Relaxed structures: Sc2AlSi2

In Sc2AlSi2, every Al atom was replaced by Mg, Zn or Ge. Each began in the structure of Sc2AlSi2, and the atoms and the lattice relaxed within its symmetry.

Sc2AlSi2 (P4/mbm), relaxed in SG4 (VASP):
{"group": "P4/mbm", "cell": {"a": 6.548, "c": 3.967}, "sites": [["Al", "2b", 0, 0, 0.5], ["Sc", "4g", 0.1754, 0.6754, 0], ["Si", "4h", 0.1266, 0.3734, 0.5]]}

Sc2AlSi2 (P4/mbm), relaxed in LDA (GPAW):
{"group": "P4/mbm", "cell": {"a": 6.497, "c": 3.921}, "sites": [["Al", "2b", 0, 0, 0.5], ["Sc", "4g", 0.1753, 0.6753, 0], ["Si", "4h", 0.1268, 0.3732, 0.5]]}

Sc2MgSi2 (P4/mbm), relaxed in SG4 (VASP):
{"group": "P4/mbm", "cell": {"a": 6.853, "c": 3.875}, "sites": [["Mg", "2b", 0, 0, 0.5], ["Sc", "4g", 0.1765, 0.6765, 0], ["Si", "4h", 0.1209, 0.3791, 0.5]]}

Sc2MgSi2 (P4/mbm), relaxed in LDA (GPAW):
{"group": "P4/mbm", "cell": {"a": 6.799, "c": 3.815}, "sites": [["Mg", "2b", 0, 0, 0.5], ["Sc", "4g", 0.1767, 0.6767, 0], ["Si", "4h", 0.1211, 0.3789, 0.5]]}

Sc2MgSi2 (P4/mbm), relaxed in r2SCAN+rVV10 (VASP):
{"group": "P4/mbm", "cell": {"a": 6.871, "c": 3.931}, "sites": [["Mg", "2b", 0, 0, 0.5], ["Sc", "4g", 0.1774, 0.6774, 0], ["Si", "4h", 0.1205, 0.3795, 0.5]]}

Sc2ZnSi2 (P4/mbm), relaxed in PBEsol (our DFT code):
{"group": "P4/mbm", "cell": {"a": 6.465, "c": 4.006}, "sites": [["Sc", "4g", 0.1735, 0.6735, 0], ["Si", "4h", 0.1272, 0.3728, 0.5], ["Zn", "2b", 0, 0, 0.5]]}

Sc2ZnSi2 (P4/mbm), relaxed in SG4 (VASP):
{"group": "P4/mbm", "cell": {"a": 6.472, "c": 4.01}, "sites": [["Sc", "4g", 0.1736, 0.6736, 0], ["Si", "4h", 0.1271, 0.3729, 0.5], ["Zn", "2b", 0, 0, 0.5]]}

Sc2ZnSi2 (P4/mbm), relaxed in LDA (GPAW):
{"group": "P4/mbm", "cell": {"a": 6.396, "c": 3.971}, "sites": [["Sc", "4g", 0.1732, 0.6732, 0], ["Si", "4h", 0.1278, 0.3722, 0.5], ["Zn", "2b", 0, 0, 0.5]]}

Sc2ZnSi2 (P4/mbm), relaxed in r2SCAN+rVV10 (VASP):
{"group": "P4/mbm", "cell": {"a": 6.515, "c": 4.033}, "sites": [["Sc", "4g", 0.1744, 0.6744, 0], ["Si", "4h", 0.126, 0.374, 0.5], ["Zn", "2b", 0, 0, 0.5]]}

Sc2GeSi2 (P4/mbm), unstable to distortion according to a learned potential, relaxed in PBEsol (our DFT code):
{"group": "P4/mbm", "cell": {"a": 6.695, "c": 3.885}, "sites": [["Ge", "2b", 0, 0, 0.5], ["Sc", "4g", 0.1774, 0.6774, 0], ["Si", "4h", 0.1233, 0.3767, 0.5]]}

Sc2GeSi2 (P4/mbm), unstable to distortion according to a learned potential, relaxed in SG4 (VASP):
{"group": "P4/mbm", "cell": {"a": 6.684, "c": 3.892}, "sites": [["Ge", "2b", 0, 0, 0.5], ["Sc", "4g", 0.1773, 0.6773, 0], ["Si", "4h", 0.1235, 0.3765, 0.5]]}

Sc2GeSi2 (P4/mbm), unstable to distortion according to a learned potential, relaxed in LDA (GPAW):
{"group": "P4/mbm", "cell": {"a": 6.638, "c": 3.847}, "sites": [["Ge", "2b", 0, 0, 0.5], ["Sc", "4g", 0.1774, 0.6774, 0], ["Si", "4h", 0.1235, 0.3765, 0.5]]}

Sc2GeSi2 (P4/mbm), unstable to distortion according to a learned potential, relaxed in r2SCAN+rVV10 (VASP):
{"group": "P4/mbm", "cell": {"a": 6.734, "c": 3.917}, "sites": [["Ge", "2b", 0, 0, 0.5], ["Sc", "4g", 0.1783, 0.6783, 0], ["Si", "4h", 0.1223, 0.3777, 0.5]]}

Sc2MgSi2 (P4/mbm), held on the lattice of Sc2AlSi2, relaxed in r2SCAN (our DFT code):
{"group": "P4/mbm", "cell": {"a": 6.578, "c": 4.005}, "sites": [["Mg", "2b", 0, 0, 0.5], ["Sc", "4g", 0.1759, 0.6759, 0], ["Si", "4h", 0.1231, 0.3769, 0.5]]}

Sc2MgSi2 (P4/mbm), held on the lattice of Sc2AlSi2, relaxed in PBEsol (our DFT code):
{"group": "P4/mbm", "cell": {"a": 6.548, "c": 3.961}, "sites": [["Mg", "2b", 0, 0, 0.5], ["Sc", "4g", 0.175, 0.675, 0], ["Si", "4h", 0.1238, 0.3762, 0.5]]}

Sc2MgSi2 (P4/mbm), held on the lattice of Sc2AlSi2, relaxed in SG4 (VASP):
{"group": "P4/mbm", "cell": {"a": 6.548, "c": 3.967}, "sites": [["Mg", "2b", 0, 0, 0.5], ["Sc", "4g", 0.1749, 0.6749, 0], ["Si", "4h", 0.1238, 0.3762, 0.5]]}

Sc2MgSi2 (P4/mbm), held on the lattice of Sc2AlSi2, relaxed in LDA (GPAW):
{"group": "P4/mbm", "cell": {"a": 6.497, "c": 3.921}, "sites": [["Mg", "2b", 0, 0, 0.5], ["Sc", "4g", 0.1749, 0.6749, 0], ["Si", "4h", 0.124, 0.376, 0.5]]}

Sc2MgSi2 (P4/mbm), held on the lattice of Sc2AlSi2, relaxed in r2SCAN+rVV10 (VASP):
{"group": "P4/mbm", "cell": {"a": 6.568, "c": 4.004}, "sites": [["Mg", "2b", 0, 0, 0.5], ["Sc", "4g", 0.1759, 0.6759, 0], ["Si", "4h", 0.1232, 0.3768, 0.5]]}
